Crystal record: Li2Mg4PtNi (R-3m)

The starting structure is that of LiMg2Pt (Fm-3m), with half of the Pt replaced by Ni in one ordered arrangement.

How was it computed?
VASP relaxed the cell in PBE, with PBE PAW potentials (Li_sv, Mg, Ni, Pt), a 520 eV cutoff, Gaussian smearing of 0.1 eV. A copy was also relaxed with the machine-learned potential PET-OMat-S.

Computing times, on virtual CPUs of a shared server
Method | k-points | One run
PBE (VASP) | 9×9×9 | 2.4 min on 2 CPUs
r2SCAN+rVV10 (VASP) | 9×9×9 | 7.4 min on 8 CPUs
PET-OMat-S | n/a | under 1 s on 1 CPU
One run is the wall time to compute the 8-atom cell from scratch, at fixed geometry with those k-points, plus any analysis of its bands, orbitals and charges, which differs between methods.

The density of states is a broadened average over interpolated bands, and can be 20% or more from the value at the Fermi level itself. The properties listed below are for a state with no moment on Ni.

What does the calculation predict?
Method | Formation energy (eV/atom) | Volume per atom (Å³) | Bulk modulus (GPa) | Density of states at E_F (states/eV per atom)
PBE | −0.377 | 16.30 | n/a | 0.42
PET-OMat-S | −0.378 | 16.22 | 62 | n/a

It has no band gap in PBE.

What is known of its stability?
At 0 K, PET-OMat-S finds no imaginary vibration in a supercell of 64 atoms.

Where are the atoms?
data_Li2Mg4PtNi
_symmetry_space_group_name_H-M 'R-3m'
_symmetry_Int_Tables_number 166
_cell_length_a 4.52
_cell_length_b 4.52
_cell_length_c 22.119
_cell_angle_alpha 90
_cell_angle_beta 90
_cell_angle_gamma 120
loop_
_atom_site_label
_atom_site_fract_x
_atom_site_fract_y
_atom_site_fract_z
Li1 0 0 0.2521
Mg1 0 0 0.3765
Mg2 0 0 0.1264
Ni1 0 0 0.5
Pt1 0 0 0